Relaxed structures: ZrMoSe3Te

Biaxial strain was applied to ZrMoSe3Te in the (0001) plane. Positive strain is tensile. Indices refer to the conventional cell of the ordered crystal (P3m1). The atoms and the rest of the lattice relaxed, so that the only stress is the imposed one.

ZrMoSe3Te (P3m1), relaxed in optB88-vdW (CP2K):
{"group": "P3m1", "cell": {"a": 3.563, "c": 13.642}, "sites": [["Mo", "1a", 0, 0, 0.2561], ["Se", "1a", 0, 0, 0.6104], ["Se", "1c", "2/3", "1/3", 0.1371], ["Se", "1c", "2/3", "1/3", 0.3749], ["Te", "1a", 0, 0, 0.888], ["Zr", "1c", "2/3", "1/3", 0.7336]]}

ZrMoSe3Te (P3m1), -0.8% biaxial strain in the (0001) plane, relaxed in r2SCAN+rVV10 (VASP):
{"group": "P3m1", "cell": {"a": 3.494, "c": 13.533}, "sites": [["Mo", "1a", 0, 0, 0.2562], ["Se", "1a", 0, 0, 0.6094], ["Se", "1c", "2/3", "1/3", 0.1378], ["Se", "1c", "2/3", "1/3", 0.3746], ["Te", "1a", 0, 0, 0.8886], ["Zr", "1c", "2/3", "1/3", 0.7334]]}

ZrMoSe3Te (P3m1), -0.8% biaxial strain in the (0001) plane, relaxed in rev-vdW-DF2 (VASP):
{"group": "P3m1", "cell": {"a": 3.452, "c": 13.531}, "sites": [["Mo", "1a", 0, 0, 0.2567], ["Se", "1a", 0, 0, 0.6052], ["Se", "1c", "2/3", "1/3", 0.1363], ["Se", "1c", "2/3", "1/3", 0.377], ["Te", "1a", 0, 0, 0.8927], ["Zr", "1c", "2/3", "1/3", 0.7321]]}

ZrMoSe3Te (P3m1), -0.8% biaxial strain in the (0001) plane, relaxed in optB88-vdW (CP2K):
{"group": "P3m1", "cell": {"a": 3.534, "c": 13.708}, "sites": [["Mo", "1a", 0, 0, 0.2563], ["Se", "1a", 0, 0, 0.6096], ["Se", "1c", "2/3", "1/3", 0.1374], ["Se", "1c", "2/3", "1/3", 0.3752], ["Te", "1a", 0, 0, 0.8884], ["Zr", "1c", "2/3", "1/3", 0.7331]]}

ZrMoSe3Te (P3m1), -1.6% biaxial strain in the (0001) plane, relaxed in r2SCAN+rVV10 (VASP):
{"group": "P3m1", "cell": {"a": 3.466, "c": 13.587}, "sites": [["Mo", "1a", 0, 0, 0.2564], ["Se", "1a", 0, 0, 0.6086], ["Se", "1c", "2/3", "1/3", 0.1379], ["Se", "1c", "2/3", "1/3", 0.3749], ["Te", "1a", 0, 0, 0.8892], ["Zr", "1c", "2/3", "1/3", 0.7329]]}

ZrMoSe3Te (P3m1), -1.6% biaxial strain in the (0001) plane, relaxed in rev-vdW-DF2 (VASP):
{"group": "P3m1", "cell": {"a": 3.424, "c": 13.591}, "sites": [["Mo", "1a", 0, 0, 0.257], ["Se", "1a", 0, 0, 0.6041], ["Se", "1c", "2/3", "1/3", 0.1365], ["Se", "1c", "2/3", "1/3", 0.3774], ["Te", "1a", 0, 0, 0.8933], ["Zr", "1c", "2/3", "1/3", 0.7317]]}

ZrMoSe3Te (P3m1), -1.6% biaxial strain in the (0001) plane, relaxed in optB88-vdW (CP2K):
{"group": "P3m1", "cell": {"a": 3.506, "c": 13.772}, "sites": [["Mo", "1a", 0, 0, 0.2566], ["Se", "1a", 0, 0, 0.6087], ["Se", "1c", "2/3", "1/3", 0.1376], ["Se", "1c", "2/3", "1/3", 0.3755], ["Te", "1a", 0, 0, 0.889], ["Zr", "1c", "2/3", "1/3", 0.7327]]}

ZrMoSe3Te (P3m1), -2.4% biaxial strain in the (0001) plane, relaxed in r2SCAN+rVV10 (VASP):
{"group": "P3m1", "cell": {"a": 3.438, "c": 13.649}, "sites": [["Mo", "1a", 0, 0, 0.2568], ["Se", "1a", 0, 0, 0.6074], ["Se", "1c", "2/3", "1/3", 0.1382], ["Se", "1c", "2/3", "1/3", 0.3753], ["Te", "1a", 0, 0, 0.89], ["Zr", "1c", "2/3", "1/3", 0.7322]]}

ZrMoSe3Te (P3m1), -2.4% biaxial strain in the (0001) plane, relaxed in rev-vdW-DF2 (VASP):
{"group": "P3m1", "cell": {"a": 3.396, "c": 13.645}, "sites": [["Mo", "1a", 0, 0, 0.2574], ["Se", "1a", 0, 0, 0.6029], ["Se", "1c", "2/3", "1/3", 0.1368], ["Se", "1c", "2/3", "1/3", 0.378], ["Te", "1a", 0, 0, 0.8939], ["Zr", "1c", "2/3", "1/3", 0.731]]}

ZrMoSe3Te (P3m1), -2.4% biaxial strain in the (0001) plane, relaxed in optB88-vdW (CP2K):
{"group": "P3m1", "cell": {"a": 3.477, "c": 13.837}, "sites": [["Mo", "1a", 0, 0, 0.2569], ["Se", "1a", 0, 0, 0.6077], ["Se", "1c", "2/3", "1/3", 0.1379], ["Se", "1c", "2/3", "1/3", 0.3759], ["Te", "1a", 0, 0, 0.8895], ["Zr", "1c", "2/3", "1/3", 0.7321]]}

ZrMoSe3Te (P3m1), -2.4% biaxial strain in the (0001) plane, other dimensions held, relaxed in r2SCAN+rVV10 (VASP):
{"group": "P3m1", "cell": {"a": 3.438, "c": 13.478}, "sites": [["Mo", "1a", 0, 0, 0.2566], ["Se", "1a", 0, 0, 0.6062], ["Se", "1c", "2/3", "1/3", 0.1367], ["Se", "1c", "2/3", "1/3", 0.3765], ["Te", "1a", 0, 0, 0.8918], ["Zr", "1c", "2/3", "1/3", 0.7324]]}

ZrMoSe3Te (P3m1), -2.4% biaxial strain in the (0001) plane, other dimensions held, relaxed in rev-vdW-DF2 (VASP):
{"group": "P3m1", "cell": {"a": 3.396, "c": 13.472}, "sites": [["Mo", "1a", 0, 0, 0.2573], ["Se", "1a", 0, 0, 0.6016], ["Se", "1c", "2/3", "1/3", 0.1353], ["Se", "1c", "2/3", "1/3", 0.3793], ["Te", "1a", 0, 0, 0.8955], ["Zr", "1c", "2/3", "1/3", 0.7311]]}

ZrMoSe3Te (P3m1), -2.4% biaxial strain in the (0001) plane, other dimensions held, relaxed in optB88-vdW (CP2K):
{"group": "P3m1", "cell": {"a": 3.477, "c": 13.645}, "sites": [["Mo", "1a", 0, 0, 0.2568], ["Se", "1a", 0, 0, 0.6063], ["Se", "1c", "2/3", "1/3", 0.1362], ["Se", "1c", "2/3", "1/3", 0.3772], ["Te", "1a", 0, 0, 0.8913], ["Zr", "1c", "2/3", "1/3", 0.7322]]}
